Orthorhombic PdCo3GeSi from first principles

PdCo3GeSi was modelled from PdNi3GeSi (Pmma; itself made from Ni2Si by substitution) by replacing Ni by Co.

How was it computed?
Structure relaxed by PBE in the program GPAW. Relaxed separately: the machine-learned potential MACE-MPA-0.

Computing times, on virtual CPUs of a shared server
Method | k-points | One run
PBE (GPAW) | 7×9×4 | 32 min on 8 CPUs
MACE-MPA-0 | n/a | under 1 s on 1 CPU
One run is the wall time to compute the 12-atom cell from scratch, at fixed geometry with those k-points, plus any analysis of its bands, orbitals and charges, which differs between methods.

A machine-learned potential finds that this structure, once disturbed, distorts and gains at least 35 meV per atom. The density of states is a broadened average over interpolated bands, and can be 20% or more from the value at the Fermi level itself. The spins were started parallel, and another order may lie lower.

Where are the atoms?
The crystal is orthorhombic (Pmma). Its primitive cell in extended XYZ format, in Å:
12
Lattice="4.9541 0 0 0 3.7049 0 0 0 8.1176" pbc="T T T"
Si 3.716 0 0.773
Si 1.239 0 7.344
Co 1.239 0 1.532
Co 2.477 1.852 0
Co 0 1.852 0
Co 3.716 0 6.586
Co 2.477 0 4.059
Co 0 0 4.059
Ge 1.239 1.852 3.004
Ge 3.716 1.852 5.114
Pd 3.716 1.852 2.378
Pd 1.239 1.852 5.739

What does the calculation predict?
Property | PBE | MACE-MPA-0
Formation energy (eV/atom) | −0.223 | −0.245
Spin moment per atom (μB) | 0.24 | n/a
Volume per atom (Å³) | 12.42 | 12.31
Bulk modulus (GPa) | n/a | 189
Density of states within 0.4 eV of E_F (states/eV per atom) | 0.92 | n/a

It has no band gap in PBE, and the states at the Fermi level are mainly Co d. Local-orbital PBE in the program CP2K has no result, as it didn't converge within the allowed steps.

What is known of its stability?
At 0 K, MACE-MPA-0 finds it unstable, with imaginary vibration at the zone centre (down to 67i cm⁻¹).